Computed properties of TaZnB4 (Pmmm)

TaZnB4 was derived from TaAlB4 (Pmmm; itself made from AlB2 by substitution) by replacing Al by Zn.

How was it computed?
Structure relaxed by PBE in a DFT program. Relaxed separately: the machine-learned potential MACE-MPA-0.

Computing times, on virtual CPUs of a shared Intel Xeon (Granite Rapids) server
Method | k-points | One run
PBE | 13×12×8 | 50 s on 1 CPU
r2SCAN+SOC | 13×12×8 | 6 min on 2 CPUs
MACE-MPA-0 | n/a | under 1 s on 1 CPU
One run is the wall time to compute the 6-atom cell from scratch, at fixed geometry with those k-points, plus any analysis of its bands, orbitals and charges, which differs between methods.

The density of states is a broadened average over interpolated bands, and can be 20% or more from the value at the Fermi level itself.

Where are the atoms?
The crystal is orthorhombic (Pmmm). Its primitive cell in extended XYZ format, in Å:
6
Lattice="3.0689 0 0 0 3.3543 0 0 0 5.3301" pbc="T T T"
B 1.534 1.677 4.449
B 0 1.677 3.563
B 0 1.677 1.768
B 1.534 1.677 0.881
Zn 0 0 0
Ta 1.534 0 2.665

What does the calculation predict?
Property | Method and value
Formation energy (eV/atom) | PBE gives −0.144, MACE-MPA-0 gives −0.131
Volume per atom (Å³) | PBE gives 9.14, MACE-MPA-0 gives 9.40
Bulk modulus (GPa) | PBE gives 237, MACE-MPA-0 gives 247
Density of states at E_F (states/eV per atom) | PBE gives 0.18
Shear modulus (GPa) | PBE gives 124, MACE-MPA-0 gives 97
Highest phonon at Γ (cm⁻¹) | PBE gives 881, MACE-MPA-0 gives 828

It has no band gap in PBE, and the states at the Fermi level are mainly Ta d and B p.

What is known of its stability?
At 0 K, PBE finds no imaginary vibration at the zone centre, though MACE-MPA-0 finds it unstable, with imaginary vibration at the zone centre (down to 106i cm⁻¹).